Relaxed structures: RuPSe

Superlattices of RuPSe and RuPS were built with (010) interfaces. Each has n planes of Se and then n of S, and n was varied. Each stands free: its atoms and lattice relaxed, so the two kinds of layer share one in-plane lattice. The two pure crystals are given unstrained, in the same structure.

RuPSe (P21/c), relaxed in HSE06 (VASP):
{"group": "P2_1/c", "cell": {"a": 5.874, "b": 5.912, "c": 5.964, "beta": 112.05}, "sites": [["P", "4e", 0.3543, 0.1272, 0.6195], ["Ru", "4e", 0.2335, 0.0085, 0.2084], ["Se", "4e", 0.1666, 0.6222, 0.3065]]}

RuPSe (P21/c), relaxed in PBEsol (VASP):
{"group": "P2_1/c", "cell": {"a": 5.891, "b": 5.912, "c": 5.981, "beta": 112.33}, "sites": [["P", "4e", 0.3562, 0.1306, 0.6176], ["Ru", "4e", 0.2349, 0.01, 0.2082], ["Se", "4e", 0.1655, 0.6244, 0.306]]}

Ru2P2SeS (Pc), 2 + 2 superlattice, relaxed in PBEsol (VASP):
{"group": "Pc", "cell": {"a": 5.796, "b": 5.828, "c": 5.879, "beta": 111.59}, "sites": [["P", "2a", 0.3557, 0.3817, 0.1194], ["P", "2a", 0.6496, 0.1274, 0.8761], ["Ru", "2a", 0.2272, 0.2625, 0.7097], ["Ru", "2a", 0.7676, 0.251, 0.2958], ["S", "2a", 0.8349, 0.3736, 0.6924], ["Se", "2a", 0.1651, 0.1264, 0.3066]]}

Ru2P2SeS (Pc), 2 + 2 superlattice, relaxed in r2SCAN (VASP):
{"group": "Pc", "cell": {"a": 5.839, "b": 5.865, "c": 5.914, "beta": 111.32}, "sites": [["P", "2a", 0.3547, 0.3791, 0.1217], ["P", "2a", 0.6504, 0.1297, 0.8738], ["Ru", "2a", 0.2284, 0.2625, 0.7112], ["Ru", "2a", 0.767, 0.2504, 0.2939], ["S", "2a", 0.8343, 0.3718, 0.6913], ["Se", "2a", 0.1652, 0.1273, 0.3081]]}

Ru2P2SeS (P-1), 4 + 4 superlattice, relaxed in PBEsol (VASP):
{"group": "P-1", "cell": {"a": 5.795, "b": 5.878, "c": 11.651, "alpha": 90.01, "beta": 90.04, "gamma": 111.6}, "sites": [["P", "2i", 0.3499, 0.625, 0.4408], ["P", "2i", 0.3506, 0.1262, 0.8078], ["P", "2i", 0.3553, 0.1175, 0.3195], ["P", "2i", 0.3555, 0.6183, 0.9318], ["Ru", "2i", 0.2257, 0.2057, 0.4999], ["Ru", "2i", 0.2284, 0.7072, 0.2589], ["Ru", "2i", 0.2311, 0.7066, 0.747], ["Ru", "2i", 0.2344, 0.2084, 0.9941], ["S", "2i", 0.1622, 0.8096, 0.5612], ["S", "2i", 0.1628, 0.31, 0.6864], ["Se", "2i", 0.1668, 0.304, 0.1898], ["Se", "2i", 0.1684, 0.8048, 0.0624]]}

Ru2P2SeS (P-1), 4 + 4 superlattice, relaxed in r2SCAN (VASP):
{"group": "P-1", "cell": {"a": 5.838, "b": 5.914, "c": 11.726, "alpha": 90.0, "beta": 90.02, "gamma": 111.33}, "sites": [["P", "2i", 0.3491, 0.627, 0.4415], ["P", "2i", 0.3498, 0.1281, 0.8069], ["P", "2i", 0.3543, 0.12, 0.318], ["P", "2i", 0.3547, 0.6206, 0.9334], ["Ru", "2i", 0.2269, 0.2072, 0.4994], ["Ru", "2i", 0.2294, 0.7091, 0.2588], ["Ru", "2i", 0.2318, 0.7081, 0.7472], ["Ru", "2i", 0.2349, 0.2103, 0.9943], ["S", "2i", 0.1627, 0.8102, 0.5604], ["S", "2i", 0.1636, 0.3107, 0.6872], ["Se", "2i", 0.1668, 0.3059, 0.1904], ["Se", "2i", 0.1685, 0.8067, 0.0619]]}

RuPS (P21/c), relaxed in HSE06 (VASP):
{"group": "P2_1/c", "cell": {"a": 5.688, "b": 5.738, "c": 5.76, "beta": 110.64}, "sites": [["P", "4e", 0.3481, 0.1208, 0.6272], ["Ru", "4e", 0.2245, 0.0012, 0.2058], ["S", "4e", 0.1652, 0.6196, 0.3077]]}

RuPS (P21/c), relaxed in r2SCAN (VASP):
{"group": "P2_1/c", "cell": {"a": 5.744, "b": 5.77, "c": 5.809, "beta": 110.65}, "sites": [["P", "4e", 0.3487, 0.1213, 0.6278], ["Ru", "4e", 0.2261, 0.0023, 0.2074], ["S", "4e", 0.1648, 0.6209, 0.3088]]}
